Relaxed structures: TaSe2

In TaSe2, a fraction x of the Se atoms was replaced by S. Every composition used one cell of 12 atoms with 8 of these sites, and the atoms and the lattice relaxed.

TaSe2 (Cm), relaxed in r2SCAN+D3(BJ) (VASP):
{"group": "Cm", "cell": {"a": 6.008, "b": 3.471, "c": 12.768, "beta": 98.97}, "sites": [["Se", "2a", 0.043, 0.5, 0.6298], ["Se", "2a", 0.2103, 0.5, 0.1305], ["Se", "2a", 0.2902, 0, 0.8705], ["Se", "2a", 0.4564, 0, 0.3684], ["Ta", "2a", 0.0003, 0, 0.0006], ["Ta", "2a", 0.1661, 0, 0.4988]]}

TaSe2 (Cm), relaxed in rev-vdW-DF2 (VASP):
{"group": "Cm", "cell": {"a": 5.987, "b": 3.459, "c": 12.738, "beta": 99.0}, "sites": [["Se", "2a", 0.0449, 0.5, 0.6344], ["Se", "2a", 0.2105, 0.5, 0.132], ["Se", "2a", 0.2884, 0, 0.8661], ["Se", "2a", 0.4564, 0, 0.3682], ["Ta", "2a", 0.3344, 0.5, 0.5017], ["Ta", "2a", 0.4992, 0.5, 0.9989]]}

Ta4Se7S (Pm), relaxed in rev-vdW-DF2 (VASP):
{"group": "Pm", "cell": {"a": 5.971, "b": 3.449, "c": 12.684, "beta": 99.17}, "sites": [["S", "1a", 0.2919, 0, 0.878], ["Se", "1a", 0.455, 0, 0.3679], ["Se", "1a", 0.5435, 0, 0.6318], ["Se", "1a", 0.7104, 0, 0.1303], ["Se", "1b", 0.0485, 0.5, 0.6359], ["Se", "1b", 0.2101, 0.5, 0.1324], ["Se", "1b", 0.7856, 0.5, 0.8638], ["Se", "1b", 0.9563, 0.5, 0.3641], ["Ta", "1a", 0.0026, 0, 0.9971], ["Ta", "1a", 0.1597, 0, 0.4994], ["Ta", "1b", 0.4944, 0.5, 0.997], ["Ta", "1b", 0.6744, 0.5, 0.4996]]}

TaSeS (Pm), relaxed in r2SCAN+D3(BJ) (VASP):
{"group": "Pm", "cell": {"a": 5.886, "b": 3.408, "c": 12.535, "beta": 100.11}, "sites": [["S", "1a", 0.2892, 0, 0.8797], ["S", "1a", 0.5436, 0, 0.617], ["S", "1b", 0.2074, 0.5, 0.1223], ["S", "1b", 0.9584, 0.5, 0.3761], ["Se", "1a", 0.4489, 0, 0.3626], ["Se", "1a", 0.7179, 0, 0.1363], ["Se", "1b", 0.0562, 0.5, 0.6388], ["Se", "1b", 0.7782, 0.5, 0.8655], ["Ta", "1a", 0.0043, 0, 0.9995], ["Ta", "1a", 0.1592, 0, 0.4987], ["Ta", "1b", 0.4924, 0.5, 0.0025], ["Ta", "1b", 0.6768, 0.5, 0.4981]]}

TaSeS (Pm), relaxed in rev-vdW-DF2 (VASP):
{"group": "Pm", "cell": {"a": 5.873, "b": 3.401, "c": 12.493, "beta": 100.2}, "sites": [["S", "1a", 0.2887, 0, 0.8777], ["S", "1a", 0.5453, 0, 0.6194], ["S", "1b", 0.2089, 0.5, 0.1247], ["S", "1b", 0.9563, 0.5, 0.3747], ["Se", "1a", 0.4475, 0, 0.3593], ["Se", "1a", 0.72, 0, 0.1395], ["Se", "1b", 0.056, 0.5, 0.6402], ["Se", "1b", 0.7773, 0.5, 0.8628], ["Ta", "1a", 0.0046, 0, 0.9997], ["Ta", "1a", 0.1619, 0, 0.4984], ["Ta", "1b", 0.4933, 0.5, 0.0028], ["Ta", "1b", 0.6726, 0.5, 0.4978]]}

Ta4SeS7 (Pm), relaxed in rev-vdW-DF2 (VASP):
{"group": "Pm", "cell": {"a": 5.809, "b": 3.355, "c": 12.147, "beta": 99.13}, "sites": [["S", "1a", 0.291, 0, 0.8708], ["S", "1a", 0.5402, 0, 0.6286], ["S", "1a", 0.7101, 0, 0.1278], ["S", "1b", 0.0471, 0.5, 0.6351], ["S", "1b", 0.2085, 0.5, 0.127], ["S", "1b", 0.7895, 0.5, 0.8701], ["S", "1b", 0.9584, 0.5, 0.372], ["Se", "1a", 0.4529, 0, 0.3614], ["Ta", "1a", 0.1574, 0, 0.503], ["Ta", "1a", 0.9996, 0, 0.9983], ["Ta", "1b", 0.5002, 0.5, 0.9996], ["Ta", "1b", 0.6774, 0.5, 0.5035]]}

TaS2 (Cm), relaxed in r2SCAN+D3(BJ) (VASP):
{"group": "Cm", "cell": {"a": 5.787, "b": 3.342, "c": 12.077, "beta": 99.1}, "sites": [["S", "2a", 0.0425, 0.5, 0.6284], ["S", "2a", 0.2095, 0.5, 0.1285], ["S", "2a", 0.291, 0, 0.8726], ["S", "2a", 0.4569, 0, 0.3697], ["Ta", "2a", 0.0003, 0, 0.0006], ["Ta", "2a", 0.166, 0, 0.4987]]}
